Relaxed structures: CoGa2S4

In CoGa2S4, every Co atom was replaced by Ni, Cu or Cd. Each began in the structure of CoGa2S4, and the atoms and the lattice relaxed within its symmetry.

CoGa2S4 (I-4), spin-polarized, relaxed in HISS (our DFT code):
{"group": "I-4", "cell": {"a": 5.32, "c": 10.336}, "sites": [["Co", "2a", 0, 0, 0], ["Ga", "2b", 0, 0, 0.5], ["Ga", "2d", 0, 0.5, 0.75], ["S", "8g", 0.2439, 0.7539, 0.3712]]}

CoGa2S4 (I-4), spin-polarized, relaxed in LDA (CP2K):
{"group": "I-4", "cell": {"a": 5.119, "c": 10.216}, "sites": [["Co", "2a", 0, 0, 0], ["Ga", "2b", 0, 0, 0.5], ["Ga", "2d", 0, 0.5, 0.75], ["S", "8g", 0.2292, 0.2571, 0.129]]}

NiGa2S4 (I-4), spin-polarized, relaxed in PBEsol (our DFT code):
{"group": "I-4", "cell": {"a": 5.175, "c": 10.221}, "sites": [["Ga", "2b", 0, 0, 0.5], ["Ga", "2d", 0, 0.5, 0.75], ["Ni", "2a", 0, 0, 0], ["S", "8g", 0.2312, 0.2554, 0.1278]]}

NiGa2S4 (I-4), spin-polarized, relaxed in LDA (CP2K):
{"group": "I-4", "cell": {"a": 5.081, "c": 10.165}, "sites": [["Ga", "2b", 0, 0, 0.5], ["Ga", "2d", 0, 0.5, 0.75], ["Ni", "2a", 0, 0, 0], ["S", "8g", 0.2253, 0.2578, 0.1289]]}

CuGa2S4 (I-4), relaxed in PBEsol (our DFT code):
{"group": "I-4", "cell": {"a": 5.15, "c": 10.299}, "sites": [["Cu", "2a", 0, 0, 0], ["Ga", "2b", 0, 0, 0.5], ["Ga", "2d", 0, 0.5, 0.75], ["S", "8g", 0.2319, 0.2612, 0.1305]]}

CuGa2S4 (I-4), relaxed in HSE06 (our DFT code):
{"group": "I-4", "cell": {"a": 5.419, "c": 9.925}, "sites": [["Cu", "2a", 0, 0, 0], ["Ga", "2b", 0, 0, 0.5], ["Ga", "2d", 0, 0.5, 0.75], ["S", "8g", 0.2468, 0.7497, 0.3736]]}

CuGa2S4 (I-4), relaxed in LDA (CP2K):
{"group": "I-4", "cell": {"a": 5.094, "c": 10.207}, "sites": [["Cu", "2a", 0, 0, 0], ["Ga", "2b", 0, 0, 0.5], ["Ga", "2d", 0, 0.5, 0.75], ["S", "8g", 0.229, 0.2639, 0.1316]]}

CdGa2S4 (I-4), relaxed in HISS (our DFT code):
{"group": "I-4", "cell": {"a": 5.586, "c": 10.179}, "sites": [["Cd", "2a", 0, 0, 0], ["Ga", "2b", 0, 0, 0.5], ["Ga", "2d", 0, 0.5, 0.75], ["S", "8g", 0.2243, 0.236, 0.6339]]}

CdGa2S4 (I-4), relaxed in HSE06 (our DFT code):
{"group": "I-4", "cell": {"a": 5.617, "c": 10.261}, "sites": [["Cd", "2a", 0, 0, 0], ["Ga", "2b", 0, 0, 0.5], ["Ga", "2d", 0, 0.5, 0.75], ["S", "8g", 0.2255, 0.2353, 0.6343]]}

CdGa2S4 (I-4), held on the lattice of CoGa2S4, relaxed in r2SCAN (our DFT code) (doubtful: two programs disagree under PBEsol):
{"group": "I-4", "cell": {"a": 5.275, "c": 10.401}, "sites": [["Cd", "2a", 0, 0, 0], ["Ga", "2b", 0, 0, 0.5], ["Ga", "2d", 0, 0.5, 0.75], ["S", "8g", 0.2201, 0.7578, 0.3606]]}

CdGa2S4 (I-4), held on the lattice of CoGa2S4, relaxed in PBEsol (our DFT code) (doubtful: two programs disagree under PBEsol):
{"group": "I-4", "cell": {"a": 5.182, "c": 10.327}, "sites": [["Cd", "2a", 0, 0, 0], ["Ga", "2b", 0, 0, 0.5], ["Ga", "2d", 0, 0.5, 0.75], ["S", "8g", 0.2136, 0.7487, 0.3579]]}

CdGa2S4 (I-4), held on the lattice of CoGa2S4, relaxed in HISS (our DFT code):
{"group": "I-4", "cell": {"a": 5.32, "c": 10.337}, "sites": [["Cd", "2a", 0, 0, 0], ["Ga", "2b", 0, 0, 0.5], ["Ga", "2d", 0, 0.5, 0.75], ["S", "8g", 0.2247, 0.7627, 0.3623]]}

CdGa2S4 (I-4), held on the lattice of CoGa2S4, relaxed in HSE06 (our DFT code):
{"group": "I-4", "cell": {"a": 5.336, "c": 10.416}, "sites": [["Cd", "2a", 0, 0, 0], ["Ga", "2b", 0, 0, 0.5], ["Ga", "2d", 0, 0.5, 0.75], ["S", "8g", 0.2235, 0.761, 0.3618]]}

CdGa2S4 (I-4), held on the lattice of CoGa2S4, relaxed in LDA (CP2K):
{"group": "I-4", "cell": {"a": 5.119, "c": 10.215}, "sites": [["Cd", "2a", 0, 0, 0], ["Ga", "2b", 0, 0, 0.5], ["Ga", "2d", 0, 0.5, 0.75], ["S", "8g", 0.2096, 0.7455, 0.3563]]}
